MgMn2HgTe4 (Pm)

This crystal was derived from MgCd2HgTe4 (Pm; itself made from CdTe by substitution) by replacing Cd by Mn.

Structure relaxed by r2SCAN in our DFT code. Also run on that structure: the hybrid HSE06 (our DFT code) and PBEsol+SOC (VASP). Relaxed separately: PBEsol (our DFT code).

Computing times, on virtual CPUs of a shared AMD EPYC server
Method | k-points | One run
r2SCAN (our DFT code) | 5×8×5 | 2.1 min on 6 CPUs
r2SCAN (GPAW) | 5×8×5 | not given
PBEsol (our DFT code) | 5×8×5 | 3.2 min on 2 CPUs
PBEsol+SOC (VASP) | 5×8×5 | not given
rSCAN (VASP) | 5×8×5 | not given
HISS (our DFT code) | 3×4×3 | 1.7 min on 4 CPUs
HSE06 (our DFT code) | 3×4×3 | 92 s on 4 CPUs
One run is the wall time to compute the 8-atom cell from scratch, at fixed geometry with those k-points, plus any analysis of its bands, orbitals and charges, which differs between methods.

The formation energy's elemental references include antiferromagnetic fcc Mn. The density of states is a broadened average over interpolated bands, and can be 20% or more from the value at the Fermi level itself. Bulk MgMn2HgTe4 was computed with parallel spins. At its relaxed geometry under PBEsol, the lower of two antiparallel starts ends about 110 meV per magnetic atom lower, so the moment, gap and stability given are not the ground state's.

The crystal is monoclinic (Pm). Its primitive cell in POSCAR format:
MgMn2HgTe4
1.0
7.8784 0 0.0081
0 4.5713 0
-2.6183 0 7.4003
Mg Mn Te Hg
1 2 4 1
Direct
0.503 0.5 0.0024
0.5004 0 0.4984
0.9972 0.5 0.4965
0.1282 0 0.3861
0.6176 0 0.8687
0.6255 0.5 0.3803
0.1273 0.5 0.866
0.0007 0 0.0016

At 0 K, the machine-learned potential PET-OMat-S finds no imaginary vibration in a supercell of 64 atoms.

Property | r2SCAN | HSE06 | PBEsol | PBEsol+SOC
Band gap (eV) | 0.56 | 1.17 | 0.00 | 0.00
Formation energy (eV/atom) | −0.593 | n/a | −0.172 | n/a
Spin moment per atom (μB) | 1.25 | 1.25 | 1.25 | 1.25
Volume per atom (Å³) | 33.33 | n/a | 32.02 | n/a
Density of states at E_F (states/eV per atom) | n/a | n/a | 0.08 | 0.05

The hybrid HISS in our DFT code disagrees on the band gap, giving 1.49 eV.